Relaxed structures: Ti2C

The outermost plane of Ti on both faces of a (100) film of Ti2C was replaced by Cr, Zr or Ta. The film has 12 atoms in its cell. They relaxed, at the in-plane lattice that an earlier step gave it.

A (100) film of Ti2C, about 10 Å thick, relaxed in PBEsol:
12
Lattice="3.0857 0 0 0 5.0413 0 0 0 22.7353" pbc="T T F"
Ti 0.771 3.648 6.929
C 2.314 2.452 7.45
Ti 0.771 1.325 8.439
Ti 2.314 3.705 9.228
C 0.771 2.576 10.168
Ti 2.314 1.418 10.953
Ti 0.771 3.938 11.783
C 2.314 0.055 12.567
Ti 0.771 1.184 13.507
Ti 2.314 3.846 14.296
C 0.771 4.973 15.285
Ti 2.314 1.127 15.806

A (100) film of Ti2C, about 10 Å thick, with Cr for the outermost Ti, spin-polarized, relaxed in PBEsol:
12
Lattice="3.0857 0 0 0 5.0413 0 0 0 21.8773" pbc="T T F"
Cr 0.771 3.663 6.669
C 2.314 2.546 7.032
Ti 0.771 1.332 7.957
Ti 2.314 3.709 8.855
C 0.771 2.535 9.744
Ti 2.314 1.339 10.473
Ti 0.771 3.859 11.404
C 2.314 0.014 12.133
Ti 0.771 1.188 13.022
Ti 2.314 3.853 13.92
C 0.771 0.026 14.845
Cr 2.314 1.142 15.209

A (100) film of Ti2C, about 10 Å thick, with Zr for the outermost Ti, spin-polarized, relaxed in PBEsol:
12
Lattice="3.0857 0 0 0 5.0413 0 0 0 21.8773" pbc="T T F"
Zr 0.771 3.681 6.282
C 2.314 2.372 7.017
Ti 0.771 1.32 8.032
Ti 2.314 3.702 8.785
C 0.771 2.597 9.724
Ti 2.314 1.452 10.548
Ti 0.771 3.972 11.329
C 2.314 0.076 12.153
Ti 0.771 1.182 13.093
Ti 2.314 3.84 13.845
C 0.771 4.893 14.86
Zr 2.314 1.161 15.595

A (100) film of Ti2C, about 10 Å thick, with Ta for the outermost Ti, relaxed in PBEsol:
12
Lattice="3.0857 0 0 0 5.0413 0 0 0 21.8773" pbc="T T F"
Ta 0.771 3.707 6.512
C 2.314 2.42 7.005
Ti 0.771 1.313 7.977
Ti 2.314 3.716 8.804
C 0.771 2.558 9.74
Ti 2.314 1.41 10.524
Ti 0.771 3.931 11.353
C 2.314 0.037 12.138
Ti 0.771 1.195 13.074
Ti 2.314 3.833 13.9
C 0.771 4.941 14.872
Ta 2.314 1.186 15.365
